Computed properties of HfTi2Ta2N5 (R3m)

This crystal was derived from HfTi2Nb2N5 (R3m; itself made from TiN by substitution) by replacing Nb by Ta.

How was it computed?
VASP relaxed the cell in PBE, with PBE PAW potentials (N, Ti_sv, Hf_pv, Ta_pv), a 520 eV cutoff, Gaussian smearing of 0.1 eV. A copy was also relaxed with the machine-learned potential MACE-MPA-0.

Computing times, on virtual CPUs of a shared server
Method | k-points | One run
PBE (VASP) | 11×11×11 | 2.2 min on 6 CPUs
LAK (VASP) | 11×11×11 | 3.4 min on 12 CPUs
MACE-MPA-0 | n/a | under 1 s on 1 CPU
One run is the wall time to compute the 10-atom cell from scratch, at fixed geometry with those k-points, plus any analysis of its bands, orbitals and charges, which differs between methods.

A machine-learned potential finds that this structure, once disturbed, distorts and gains at least 17 meV per atom. The density of states is a broadened average over interpolated bands, and can be 20% or more from the value at the Fermi level itself.

Where are the atoms?
data_HfTi2Ta2N5
_symmetry_space_group_name_H-M 'R3m'
_symmetry_Int_Tables_number 160
_cell_length_a 3.093
_cell_length_b 3.093
_cell_length_c 38.068
_cell_angle_alpha 90
_cell_angle_beta 90
_cell_angle_gamma 120
loop_
_atom_site_label
_atom_site_fract_x
_atom_site_fract_y
_atom_site_fract_z
N1 0 0 0.6993
N2 0 0 0.0968
N3 0 0 0.4996
N4 0 0 0.9018
N5 0 0 0.3025
Ti1 0 0 0.0016
Ti2 0 0 0.3974
Ta1 0 0 0.2004
Ta2 0 0 0.6026
Hf1 0 0 0.7979

What does the calculation predict?
Property | PBE | MACE-MPA-0
Formation energy (eV/atom) | −1.385 | −1.457
Volume per atom (Å³) | 10.51 | 10.50
Bulk modulus (GPa) | n/a | 278
Density of states at E_F (states/eV per atom) | 0.37 | n/a

It has no band gap in PBE, and the states at the Fermi level are mainly Ti d and Ta d. With 15×15×15 k-points in place of 11×11×11, PBE gives a density of states at E_F of 0.42 states/eV per atom.

What is known of its stability?
At 0 K, MACE-MPA-0 finds it unstable, with imaginary vibration in a supercell of 40 atoms (down to 122i cm⁻¹).